Computed properties of Cr2OSCl2 (Pmm2)

Cr2OSCl2 was built from Cr2OSBr2 (Pmm2; itself made from CrSBr by substitution) by replacing Br by Cl.

r2SCAN+rVV10: meta-GGA DFT (VASP), gave the structure
HSEsol: hybrid DFT (VASP), at the r2SCAN+rVV10 geometry
rev-vdW-DF2: plane-wave DFT (VASP), relaxed for itself
SCAN: meta-GGA DFT (VASP), at the r2SCAN+rVV10 geometry

Computing times, on virtual CPUs of a shared Intel Xeon server
Method | k-points | One run
r2SCAN+rVV10 (VASP) | 8×6×3 | 4.2 min on 2 CPUs
rev-vdW-DF2 (VASP) | 8×6×3 | 95 s on 4 CPUs
SCAN (VASP) | 8×6×3 | 6.7 min on 1 CPU
HSEsol (VASP) | 4×3×2 | 5.1 min on 4 CPUs
One run is the wall time to compute the 6-atom cell from scratch, at fixed geometry with those k-points, plus any analysis of its bands, orbitals and charges, which differs between methods.

A machine-learned potential finds that this structure, once disturbed, distorts and gains at least 48 meV per atom. The formation energy's elemental references include the S8 molecule. The spins were started parallel, and another order may lie lower.

The crystal is orthorhombic (Pmm2). Its primitive cell in POSCAR format:
Cr2OSCl2
1.0
3.2807 0 0
0 4.4763 0
0 0 7.4053
O S Cr Cl
1 1 2 2
Direct
0 0 0.0575
0.5 0.5 0.912
0.5 0 0.8871
0 0.5 0.1296
0 0 0.6595
0.5 0.5 0.3544

Cr has 2 Cl at 2.34 to 2.35, 2 O at 2.07 to 2.30 and 2 S at 2.25 to 2.30 Å.

Band gap (eV): r2SCAN+rVV10 gives 0.95, HSEsol gives 2.32, rev-vdW-DF2 gives 0.27, SCAN gives 1.43
Formation energy (eV/atom): r2SCAN+rVV10 gives −1.471
Spin moment per atom (μB): r2SCAN+rVV10 gives 1.00, HSEsol gives 1.00, rev-vdW-DF2 gives 1.00, SCAN gives 1.00
Volume per atom (Å³): r2SCAN+rVV10 gives 18.12, rev-vdW-DF2 gives 18.14
Harmonic-mean hole mass (m_e): r2SCAN+rVV10 gives 0.95

In r2SCAN+rVV10 the valence edge is mainly Cr d and Cl p; the conduction edge is mainly Cr d.